Relaxed structures: SrCaBr2

In SrCaBr2, every Ca atom was replaced by Mg or Ba. Each began in the structure of SrCaBr2, and the atoms and the lattice relaxed within its symmetry.

SrCaBr2 (R-3m), relaxed in LDA (VASP):
{"group": "R-3m", "cell": {"a": 4.152, "c": 28.439}, "sites": [["Br", "6c", 0, 0, 0.3959], ["Ca", "3b", 0, 0, 0.5], ["Sr", "3a", 0, 0, 0]]}

SrCaBr2 (R-3m), relaxed in r2SCAN-L (VASP):
{"group": "R-3m", "cell": {"a": 4.31, "c": 29.376}, "sites": [["Br", "6c", 0, 0, 0.3925], ["Ca", "3b", 0, 0, 0.5], ["Sr", "3a", 0, 0, 0]]}

SrMgBr2 (R-3m), unstable to distortion according to a learned potential, relaxed in PBEsol (our DFT code):
{"group": "R-3m", "cell": {"a": 4.358, "c": 32.044}, "sites": [["Br", "6c", 0, 0, 0.3846], ["Mg", "3b", 0, 0, 0.5], ["Sr", "3a", 0, 0, 0]]}

SrMgBr2 (R-3m), unstable to distortion according to a learned potential, relaxed in LDA (VASP):
{"group": "R-3m", "cell": {"a": 4.274, "c": 30.821}, "sites": [["Br", "6c", 0, 0, 0.3871], ["Mg", "3b", 0, 0, 0.5], ["Sr", "3a", 0, 0, 0]]}

SrMgBr2 (R-3m), unstable to distortion according to a learned potential, relaxed in r2SCAN-L (VASP):
{"group": "R-3m", "cell": {"a": 4.418, "c": 33.277}, "sites": [["Br", "6c", 0, 0, 0.3827], ["Mg", "3b", 0, 0, 0.5], ["Sr", "3a", 0, 0, 0]]}

SrMgBr2 (R-3m), unstable to distortion according to a learned potential, relaxed in HSE06 (our DFT code):
{"group": "R-3m", "cell": {"a": 4.495, "c": 34.956}, "sites": [["Br", "6c", 0, 0, 0.3791], ["Mg", "3b", 0, 0, 0.5], ["Sr", "3a", 0, 0, 0]]}

SrBaBr2 (R-3m), unstable to distortion according to a learned potential, relaxed in PBEsol (our DFT code):
{"group": "R-3m", "cell": {"a": 4.769, "c": 27.41}, "sites": [["Ba", "3b", 0, 0, 0.5], ["Br", "6c", 0, 0, 0.3831], ["Sr", "3a", 0, 0, 0]]}

SrBaBr2 (R-3m), unstable to distortion according to a learned potential, relaxed in LDA (VASP):
{"group": "R-3m", "cell": {"a": 4.658, "c": 27.24}, "sites": [["Ba", "3b", 0, 0, 0.5], ["Br", "6c", 0, 0, 0.3843], ["Sr", "3a", 0, 0, 0]]}

SrBaBr2 (R-3m), unstable to distortion according to a learned potential, relaxed in r2SCAN-L (VASP):
{"group": "R-3m", "cell": {"a": 4.827, "c": 27.793}, "sites": [["Ba", "3b", 0, 0, 0.5], ["Br", "6c", 0, 0, 0.3823], ["Sr", "3a", 0, 0, 0]]}

SrBaBr2 (R-3m), unstable to distortion according to a learned potential, relaxed in HSE06 (our DFT code):
{"group": "R-3m", "cell": {"a": 4.879, "c": 27.923}, "sites": [["Ba", "3b", 0, 0, 0.5], ["Br", "6c", 0, 0, 0.3817], ["Sr", "3a", 0, 0, 0]]}

SrBaBr2 (R-3m), held on the lattice of SrCaBr2, relaxed in r2SCAN (our DFT code):
{"group": "R-3m", "cell": {"a": 4.364, "c": 29.366}, "sites": [["Ba", "3b", 0, 0, 0.5], ["Br", "6c", 0, 0, 0.39], ["Sr", "3a", 0, 0, 0]]}

SrBaBr2 (R-3m), held on the lattice of SrCaBr2, relaxed in PBEsol (our DFT code):
{"group": "R-3m", "cell": {"a": 4.254, "c": 28.997}, "sites": [["Ba", "3b", 0, 0, 0.5], ["Br", "6c", 0, 0, 0.3917], ["Sr", "3a", 0, 0, 0]]}

SrBaBr2 (R-3m), held on the lattice of SrCaBr2, relaxed in LDA (VASP):
{"group": "R-3m", "cell": {"a": 4.152, "c": 28.435}, "sites": [["Ba", "3b", 0, 0, 0.5], ["Br", "6c", 0, 0, 0.3929], ["Sr", "3a", 0, 0, 0]]}

SrBaBr2 (R-3m), held on the lattice of SrCaBr2, relaxed in r2SCAN-L (VASP):
{"group": "R-3m", "cell": {"a": 4.31, "c": 29.378}, "sites": [["Ba", "3b", 0, 0, 0.5], ["Br", "6c", 0, 0, 0.3907], ["Sr", "3a", 0, 0, 0]]}

SrBaBr2 (R-3m), held on the lattice of SrCaBr2, relaxed in HSE06 (our DFT code):
{"group": "R-3m", "cell": {"a": 4.435, "c": 31.066}, "sites": [["Ba", "3b", 0, 0, 0.5], ["Br", "6c", 0, 0, 0.387], ["Sr", "3a", 0, 0, 0]]}
